Relaxed structures: LiGaTe2

In LiGaTe2, every Te atom was replaced by S or Se. Each began in the structure of LiGaTe2, and the atoms and the lattice relaxed within its symmetry.

LiGaTe2 (I-42d), relaxed in PBEsol (VASP):
{"group": "I-42d", "cell": {"a": 6.318, "c": 11.766}, "sites": [["Ga", "4a", 0, 0, 0], ["Li", "4b", 0, 0, 0.5], ["Te", "8d", 0.236, 0.75, 0.125]]}

LiGaTe2 (I-42d), relaxed in LDA (GPAW):
{"group": "I-42d", "cell": {"a": 6.219, "c": 11.662}, "sites": [["Ga", "4a", 0, 0, 0], ["Li", "4b", 0, 0, 0.5], ["Te", "8d", 0.2384, 0.75, 0.125]]}

LiGaS2 (I-42d), relaxed in PBEsol (VASP):
{"group": "I-42d", "cell": {"a": 5.554, "c": 10.216}, "sites": [["Ga", "4a", 0, 0, 0], ["Li", "4b", 0, 0, 0.5], ["S", "8d", 0.2302, 0.75, 0.125]]}

LiGaSe2 (I-42d), relaxed in LDA (GPAW):
{"group": "I-42d", "cell": {"a": 5.77, "c": 10.734}, "sites": [["Ga", "4a", 0, 0, 0], ["Li", "4b", 0, 0, 0.5], ["Se", "8d", 0.2374, 0.75, 0.125]]}
